Relaxed structures: UN2

In UN2, a fraction x of the U atoms was replaced by W. Every composition used one cell of 12 atoms with 4 of these sites, and the atoms and the lattice relaxed.

UN2 (Fm-3m), relaxed in r2SCAN (our DFT code):
{"group": "Fm-3m", "cell": {"a": 5.264}, "sites": [["N", "8c", 0.25, 0.25, 0.25], ["U", "4a", 0, 0, 0]]}

UN2 (Fm-3m), relaxed in TM (VASP):
{"group": "Fm-3m", "cell": {"a": 5.243}, "sites": [["N", "8c", 0.25, 0.25, 0.25], ["U", "4a", 0, 0, 0]]}

U3WN8 (Pm-3m), unstable to distortion according to a learned potential, relaxed in PBEsol (our DFT code):
{"group": "Pm-3m", "cell": {"a": 5.138}, "sites": [["N", "8g", 0.244, 0.244, 0.244], ["U", "3c", 0, 0.5, 0.5], ["W", "1a", 0, 0, 0]]}

U3WN8 (Pm-3m), unstable to distortion according to a learned potential, relaxed in TM (VASP):
{"group": "Pm-3m", "cell": {"a": 5.159}, "sites": [["N", "8g", 0.2443, 0.2443, 0.2443], ["U", "3c", 0, 0.5, 0.5], ["W", "1a", 0, 0, 0]]}

UWN4 (P4/mmm), relaxed in PBEsol (our DFT code):
{"group": "P4/mmm", "cell": {"a": 3.582, "c": 5.017}, "sites": [["N", "4i", 0, 0.5, 0.2373], ["U", "1d", 0.5, 0.5, 0.5], ["W", "1a", 0, 0, 0]]}

UWN4 (P4/mmm), relaxed in TM (VASP):
{"group": "P4/mmm", "cell": {"a": 3.598, "c": 5.048}, "sites": [["N", "4i", 0, 0.5, 0.2381], ["U", "1d", 0.5, 0.5, 0.5], ["W", "1a", 0, 0, 0]]}

UW3N8 (Pm-3m), unstable to distortion according to a learned potential, relaxed in PBEsol (our DFT code):
{"group": "Pm-3m", "cell": {"a": 4.964}, "sites": [["N", "8g", 0.2433, 0.2433, 0.2433], ["U", "1b", 0.5, 0.5, 0.5], ["W", "3d", 0, 0, 0.5]]}

UW3N8 (Pm-3m), unstable to distortion according to a learned potential, relaxed in TM (VASP):
{"group": "Pm-3m", "cell": {"a": 4.994}, "sites": [["N", "8g", 0.2436, 0.2436, 0.2436], ["U", "1b", 0.5, 0.5, 0.5], ["W", "3d", 0, 0, 0.5]]}

WN2 (Fm-3m), relaxed in r2SCAN (our DFT code) (doubtful):
{"group": "Fm-3m", "cell": {"a": 4.901}, "sites": [["N", "8c", 0.25, 0.25, 0.25], ["W", "4a", 0, 0, 0]]}

WN2 (Fm-3m), relaxed in PBEsol (our DFT code):
{"group": "Fm-3m", "cell": {"a": 4.886}, "sites": [["N", "8c", 0.25, 0.25, 0.25], ["W", "4a", 0, 0, 0]]}

WN2 (Fm-3m), relaxed in TM (VASP):
{"group": "Fm-3m", "cell": {"a": 4.92}, "sites": [["N", "8c", 0.25, 0.25, 0.25], ["W", "4a", 0, 0, 0]]}
